Relaxed structures: MgZrPd

One point defect at a time was put into MgZrPd: Mg-on-Pd antisite (6-fold site); Pd vacancy (9-fold site); B interstitial. The perfect cell has 27 atoms. Its lattice was held, and the atoms relaxed.

MgZrPd (P31m), relaxed in r2SCAN:
{"group": "P31m", "cell": {"a": 7.395, "c": 3.605}, "sites": [["Mg", "3c", 0, 0.7464, 0.9999], ["Pd", "1a", 0, 0, 0.4999], ["Pd", "2b", "1/3", "2/3", 0.0001], ["Zr", "3c", 0, 0.4114, 0.5]]}

MgZrPd (P31m), relaxed in PBEsol:
{"group": "P31m", "cell": {"a": 7.39, "c": 3.524}, "sites": [["Mg", "3c", 0, 0.7426, 0.9999], ["Pd", "1a", 0, 0, 0.4998], ["Pd", "2b", "1/3", "2/3", 0.0002], ["Zr", "3c", 0, 0.4079, 0.5]]}

A neutral Mg-on-Pd antisite (6-fold site) in MgZrPd (P31m), 27-atom cell, relaxed in r2SCAN:
{"group": "R3m", "cell": {"a": 12.809, "c": 10.816}, "sites": [["Mg", "3a", 0, 0, 0.194], ["Mg", "9b", 0.0821, 0.1641, 0.6558], ["Mg", "9b", 0.0838, 0.1676, 0.0081], ["Mg", "9b", 0.0952, 0.1904, 0.3393], ["Pd", "3a", 0, 0, 0.4781], ["Pd", "3a", 0, 0, 0.8356], ["Pd", "18c", 0.0003, 0.3379, 0.332], ["Zr", "9b", 0.189, 0.378, 0.8341], ["Zr", "9b", 0.1981, 0.3961, 0.159], ["Zr", "9b", 0.2022, 0.4043, 0.5038]]}

A neutral Mg-on-Pd antisite (6-fold site) in MgZrPd (P31m), 27-atom cell, relaxed in PBEsol:
{"group": "R3m", "cell": {"a": 12.8, "c": 10.573}, "sites": [["Mg", "3a", 0, 0, 0.1983], ["Mg", "9b", 0.0828, 0.1656, 0.6553], ["Mg", "9b", 0.0847, 0.1693, 0.01], ["Mg", "9b", 0.0973, 0.1946, 0.338], ["Pd", "3a", 0, 0, 0.4745], ["Pd", "3a", 0, 0, 0.8363], ["Pd", "18c", 0.0005, 0.3388, 0.3319], ["Zr", "9b", 0.19, 0.3799, 0.8351], ["Zr", "9b", 0.2, 0.3999, 0.1575], ["Zr", "9b", 0.2033, 0.4065, 0.5038]]}

A neutral Pd vacancy (9-fold site) in MgZrPd (P31m), 27-atom cell, relaxed in r2SCAN:
{"group": "R3", "cell": {"a": 12.809, "c": 10.816}, "sites": [["Mg", "9b", 0.0772, 0.2339, 0.3342], ["Mg", "9b", 0.0785, 0.4991, 0.6556], ["Mg", "9b", 0.0834, 0.2494, 0.6762], ["Pd", "3a", 0, 0, 0.6812], ["Pd", "3a", 0, 0, 0.9833], ["Pd", "9b", 0.0008, 0.6724, 0.3338], ["Pd", "9b", 0.0142, 0.339, 0.1665], ["Zr", "9b", 0.1904, 0.1352, 0.1521], ["Zr", "9b", 0.1922, 0.7334, 0.5001], ["Zr", "9b", 0.1927, 0.726, 0.1822]]}

A neutral Pd vacancy (9-fold site) in MgZrPd (P31m), 27-atom cell, relaxed in PBEsol:
{"group": "R3", "cell": {"a": 12.8, "c": 10.573}, "sites": [["Mg", "9b", 0.0784, 0.2326, 0.3349], ["Mg", "9b", 0.0801, 0.502, 0.6558], ["Mg", "9b", 0.0848, 0.248, 0.6756], ["Pd", "3a", 0, 0, 0.6813], ["Pd", "3a", 0, 0, 0.9827], ["Pd", "9b", 0.0006, 0.6719, 0.3339], ["Pd", "9b", 0.0127, 0.3376, 0.1666], ["Zr", "9b", 0.191, 0.1334, 0.1525], ["Zr", "9b", 0.1934, 0.7357, 0.5], ["Zr", "9b", 0.1943, 0.7284, 0.1816]]}

A neutral B interstitial in MgZrPd (P31m), 27-atom cell, relaxed in r2SCAN:
{"group": "R3", "cell": {"a": 12.809, "c": 10.816}, "sites": [["B", "3a", 0, 0, 0.5071], ["Mg", "9b", 0.0803, 0.2436, 0.6523], ["Mg", "9b", 0.0804, 0.2414, 0.3252], ["Mg", "9b", 0.0841, 0.5025, 0.6393], ["Pd", "3a", 0, 0, 0.3145], ["Pd", "3a", 0, 0, 0.6924], ["Pd", "3a", 0, 0, 0.9608], ["Pd", "9b", 0.0005, 0.6685, 0.3179], ["Pd", "9b", 0.0057, 0.3271, 0.1499], ["Zr", "9b", 0.1846, 0.1299, 0.1442], ["Zr", "9b", 0.1883, 0.7339, 0.1541], ["Zr", "9b", 0.1893, 0.7328, 0.4875]]}

A neutral B interstitial in MgZrPd (P31m), 27-atom cell, relaxed in PBEsol:
{"group": "R3", "cell": {"a": 12.8, "c": 10.573}, "sites": [["B", "3a", 0, 0, 0.4879], ["Mg", "9b", 0.0815, 0.2404, 0.6501], ["Mg", "9b", 0.0818, 0.2416, 0.3211], ["Mg", "9b", 0.0844, 0.2459, 0.9833], ["Pd", "3a", 0, 0, 0.291], ["Pd", "3a", 0, 0, 0.6838], ["Pd", "3a", 0, 0, 0.9835], ["Pd", "9b", 0.0014, 0.6679, 0.3186], ["Pd", "9b", 0.002, 0.3345, 0.8181], ["Zr", "9b", 0.1921, 0.7344, 0.1518], ["Zr", "9b", 0.1933, 0.7299, 0.8136], ["Zr", "9b", 0.194, 0.7326, 0.4899]]}
